Relaxed structures: In3GaSb4

One point defect at a time was put into In3GaSb4: In vacancy (site 1 of 2); Sb interstitial. The perfect cell has 32 atoms. Its lattice was held, and the atoms relaxed.

A neutral In vacancy (site 1 of 2) in In3GaSb4 (P-4m2), 32-atom cell, relaxed in r2SCAN (our DFT code):
{"group": "I-4m2", "cell": {"a": 9.138, "c": 25.782}, "sites": [["Ga", "2c", 0, 0.5, 0.25], ["Ga", "2d", 0, 0.5, 0.75], ["Ga", "4e", 0, 0, 0.2514], ["In", "2b", 0, 0, 0.5], ["In", "4f", 0, 0.5, 0.504], ["In", "16j", 0.2388, 0.2486, 0.8739], ["Sb", "8i", 0, 0.2201, 0.9435], ["Sb", "8i", 0, 0.2496, 0.1935], ["Sb", "8i", 0, 0.252, 0.6919], ["Sb", "8i", 0, 0.2529, 0.4352]]}

A neutral In vacancy (site 1 of 2) in In3GaSb4 (P-4m2), 32-atom cell, relaxed in PBEsol (our DFT code):
{"group": "I-4m2", "cell": {"a": 9.103, "c": 25.582}, "sites": [["Ga", "2c", 0, 0.5, 0.25], ["Ga", "2d", 0, 0.5, 0.75], ["Ga", "4e", 0, 0, 0.2476], ["In", "2a", 0, 0, 0], ["In", "4f", 0, 0.5, 0.0044], ["In", "16j", 0.236, 0.2474, 0.3748], ["Sb", "8i", 0, 0.2132, 0.4465], ["Sb", "8i", 0, 0.2486, 0.6936], ["Sb", "8i", 0, 0.2534, 0.1908], ["Sb", "8i", 0, 0.2535, 0.9351]]}

A neutral In vacancy (site 1 of 2) in In3GaSb4 (P-4m2), 32-atom cell, relaxed in LDA (CP2K):
{"group": "I-4m2", "cell": {"a": 9.025, "c": 25.371}, "sites": [["Ga", "2c", 0, 0.5, 0.25], ["Ga", "2d", 0, 0.5, 0.75], ["Ga", "4e", 0, 0, 0.2523], ["In", "2b", 0, 0, 0.5], ["In", "4f", 0, 0.5, 0.5043], ["In", "16j", 0.2366, 0.2476, 0.8747], ["Sb", "8i", 0, 0.2142, 0.9461], ["Sb", "8i", 0, 0.2487, 0.1936], ["Sb", "8i", 0, 0.2532, 0.6909], ["Sb", "8i", 0, 0.2534, 0.4351]]}

A neutral Sb interstitial in In3GaSb4 (P-4m2), 32-atom cell, relaxed in r2SCAN (our DFT code):
33
Lattice="0 9.1378 0 -9.1378 0 0 4.5689 4.5689 12.8911" pbc="T T T"
In -9.086 4.521 0.012
In -4.621 4.521 0.012
Sb -2.284 3.373 1.25
Sb -2.284 9.463 1.43
Sb -6.853 9.166 1.625
Sb -6.853 4.725 1.728
In -2.284 6.599 2.609
In -6.853 2.348 3.204
In -6.853 6.999 3.455
Sb -2.284 3.868 3.998
In -2.284 9.403 4.38
Sb -4.433 6.933 4.906
Sb -0.136 6.933 4.906
Sb -4.643 2.395 5.043
Sb 0.074 2.395 5.043
Ga -4.63 4.713 6.474
Ga 0.061 4.713 6.474
Ga -4.603 9.142 6.469
Ga 0.035 9.142 6.469
Sb -2.284 4.527 7.838
Sb -2.284 9.213 7.862
Sb 2.284 9.242 7.921
Sb 2.284 4.711 7.973
In -2.284 6.856 9.38
In 2.284 6.981 9.635
In -2.284 11.429 9.608
In 2.284 11.52 9.571
Sb -4.466 6.885 11.126
Sb -0.103 6.885 11.126
Sb -4.588 11.393 11.247
Sb 0.019 11.393 11.247
In -4.519 4.601 12.78
In -0.05 4.601 12.78

A neutral Sb interstitial in In3GaSb4 (P-4m2), 32-atom cell, relaxed in PBEsol (our DFT code):
33
Lattice="0 9.1033 0 -9.1033 0 0 4.5516 4.5516 12.7908" pbc="T T T"
In -9.068 4.519 0.041
In -4.587 4.519 0.041
Sb -2.276 3.342 1.279
Sb -2.276 9.435 1.421
Sb -6.827 9.125 1.611
Sb -6.827 4.728 1.724
In -2.276 6.555 2.506
In -6.827 2.344 3.165
In -6.827 6.981 3.453
Sb -2.276 3.876 4.04
In -2.276 9.37 4.361
Sb -4.377 6.887 4.835
Sb -0.174 6.887 4.835
Sb -4.631 2.37 5.007
Sb 0.08 2.37 5.007
Ga -4.613 4.689 6.417
Ga 0.061 4.689 6.417
Ga -4.585 9.083 6.408
Ga 0.033 9.083 6.408
Sb -2.276 4.493 7.769
Sb -2.276 9.176 7.79
Sb 2.276 9.215 7.845
Sb 2.276 4.72 7.909
In -2.276 6.823 9.299
In -2.276 11.375 9.54
In 2.276 11.491 9.48
In 2.276 6.977 9.575
Sb -4.446 6.877 11.051
Sb -0.106 6.877 11.051
Sb -4.578 11.35 11.158
Sb 0.026 11.35 11.158
In -4.502 4.59 12.675
In -0.05 4.59 12.675

A neutral Sb interstitial in In3GaSb4 (P-4m2), 32-atom cell, relaxed in LDA (CP2K):
33
Lattice="0 9.0246 0 -9.0246 0 0 4.5123 4.5123 12.6854" pbc="T T T"
In -8.991 4.484 0.037
In -4.546 4.484 0.037
Sb -2.256 3.309 1.243
Sb -2.256 9.328 1.407
Sb -6.768 9.046 1.594
Sb -6.768 4.681 1.705
In -2.256 6.506 2.53
In -6.768 2.32 3.137
In -6.768 6.917 3.412
Sb -2.256 3.834 3.975
In -2.256 9.3 4.323
Sb -4.354 6.834 4.803
Sb -0.158 6.834 4.803
Sb -4.603 2.355 4.967
Sb 0.091 2.355 4.967
Ga -4.575 4.651 6.369
Ga 0.062 4.651 6.369
Ga -4.544 9.014 6.358
Ga 0.031 9.014 6.358
Sb -2.256 4.456 7.71
Sb -2.256 9.095 7.732
Sb 2.256 4.674 7.849
Sb 2.256 9.13 7.784
In -2.256 6.763 9.227
In 2.256 11.385 9.403
In 2.256 6.91 9.496
In -2.256 11.277 9.461
Sb -4.407 6.818 10.96
Sb -0.106 6.818 10.96
Sb -4.537 11.253 11.063
Sb 0.024 11.253 11.063
In -4.462 4.548 12.568
In -0.051 4.548 12.568
